Relaxed structures: AlPO4

In AlPO4, every O atom was replaced by S or Se. Each began in the structure of AlPO4, and the atoms and the lattice relaxed within its symmetry.

AlPO4 (I-4), relaxed in PBEsol (GPAW):
{"group": "I-4", "cell": {"a": 5.022, "c": 7.426}, "sites": [["Al", "2a", 0, 0, 0], ["O", "8g", 0.1053, 0.2698, 0.1321], ["P", "2c", 0, 0.5, 0.25]]}

AlPO4 (I-4), relaxed in SCAN (VASP):
{"group": "I-4", "cell": {"a": 4.988, "c": 7.37}, "sites": [["Al", "2a", 0, 0, 0], ["O", "8g", 0.0983, 0.2696, 0.1324], ["P", "2c", 0, 0.5, 0.25]]}

AlPO4 (I-4), relaxed in vdW-DF-C09 (SIESTA) (doubtful: it relaxed to a cell whose proportions differ from the given one's by over 8%):
{"group": "I-4", "cell": {"a": 4.652, "c": 7.442}, "sites": [["Al", "2a", 0, 0, 0], ["O", "8g", 0.1598, 0.2736, 0.1322], ["P", "2c", 0, 0.5, 0.25]]}

AlPS4 (I-4), relaxed in PBEsol (GPAW):
{"group": "I-4", "cell": {"a": 5.536, "c": 8.614}, "sites": [["Al", "2a", 0, 0, 0], ["P", "2c", 0, 0.5, 0.25], ["S", "8g", 0.2189, 0.7297, 0.3751]]}

AlPS4 (I-4), relaxed in SCAN (VASP):
{"group": "I-4", "cell": {"a": 5.577, "c": 8.686}, "sites": [["Al", "2a", 0, 0, 0], ["P", "2c", 0, 0.5, 0.25], ["S", "8g", 0.2202, 0.2793, 0.1263]]}

AlPSe4 (I-4), relaxed in SCAN (VASP):
{"group": "I-4", "cell": {"a": 5.889, "c": 9.169}, "sites": [["Al", "2a", 0, 0, 0], ["P", "2c", 0, 0.5, 0.25], ["Se", "8g", 0.2227, 0.7308, 0.3767]]}

AlPSe4 (I-4), relaxed in vdW-DF-C09 (SIESTA):
{"group": "I-4", "cell": {"a": 5.684, "c": 9.421}, "sites": [["Al", "2a", 0, 0, 0], ["P", "2c", 0, 0.5, 0.25], ["Se", "8g", 0.2215, 0.7555, 0.3778]]}
